Computed properties of Sr3Ca2ZnN3Cl3 (Cm)

Sr3Ca2ZnN3Cl3 was derived from SrCaNI (P63mc) by replacing I by Cl, then relaxing it anew from a structure of space group R3m, then replacing 33.3% of the Ca by Zn in an ordered pattern.

Structure relaxed by PBEsol in our DFT code. Also run on that structure: the hybrid HSE06 (Quantum ESPRESSO). Relaxed separately: the machine-learned potential PET-MAD-S 1.6+D3(BJ).

Computing times, on virtual CPUs of a shared AMD EPYC server
Method | k-points | One run
PBEsol (our DFT code) | 5×5×4 | 68 s on 1 CPU
r2SCAN (our DFT code) | 5×5×4 | 62 s on 1 CPU
mBEEF (VASP) | 5×5×4 | not given
HISS (our DFT code) | 3×3×2 | 76 s on 1 CPU
HSE06 (Quantum ESPRESSO) | 3×3×2 | not given
HSE06+BSE (VASP) | 5×5×4 | not given
PET-MAD-S 1.6+D3(BJ) | n/a | under 1 s on 1 CPU
One run is the wall time to compute the 12-atom cell from scratch, at fixed geometry with those k-points, plus any analysis of its bands, orbitals and charges, which differs between methods. The time of a method with +BSE in its name includes its semilocal bands and screening, but not the run whose gap it borrows.

data_Sr3Ca2ZnN3Cl3
_symmetry_space_group_name_H-M 'Cm'
_symmetry_Int_Tables_number 8
_cell_length_a 6.329
_cell_length_b 10.972
_cell_length_c 7.127
_cell_angle_alpha 90
_cell_angle_beta 107.47
_cell_angle_gamma 90
loop_
_atom_site_label
_atom_site_fract_x
_atom_site_fract_y
_atom_site_fract_z
N1 0.7158 0 0.1842
N2 0.2348 0.1601 0.184
Zn1 0.4213 0 0.2627
Ca1 0.46 0.334 0.3739
Sr1 0.9802 0 0.9783
Sr2 0.4989 0.1723 0.979
Cl1 0.2217 0.3314 0.6615
Cl2 0.2168 0 0.6726

At 0 K, PBEsol finds no imaginary vibration at the zone centre. Its PBEsol energy of mixing from SrCaNCl and SrZnNCl in the R3m structure is −46 meV/atom.

Property | PBEsol | HSE06 | PET-MAD-S 1.6+D3(BJ)
Band gap (eV) | 2.07 | 3.12 | n/a
Formation energy (eV/atom) | −1.405 | n/a | −1.647
Volume per atom (Å³) | 19.67 | n/a | 19.95
Mean static permittivity | 12.8 | n/a | n/a
Bulk modulus (GPa) | 57 | n/a | 58

In PBEsol the gap is direct in this ordered cell; the valence edge is mainly N p. Excitons were added by the Bethe-Salpeter equation (HSE06+BSE, in VASP), on r2SCAN bands moved rigidly to the gap of HSE06. A supercell's folded zone can make an indirect gap and its exciton count as direct. In tests, such excitons' binding energies lay 10 to 90% above those of published calculations. The ions are held still. In a polar crystal their screening weakens the real binding, at times severalfold if it is well under 1 eV. The equation's k-mesh and limited bands can put its refractive index 5% off, or 10% near the absorption edge. HSE06's gap is often 1 to 3 eV too narrow in a wide-gap crystal, and about 1 eV in a thin film, which puts the excitons too low by as much, and an index up to 15% too high. In HSE06+BSE, the lowest direct exciton's binding energy is 0.49 eV, the lowest bright exciton's energy is 2.64 eV and the mean refractive index at 589 nm is 2.45. The binding energy counts from the smallest direct gap, and that exciton is bright.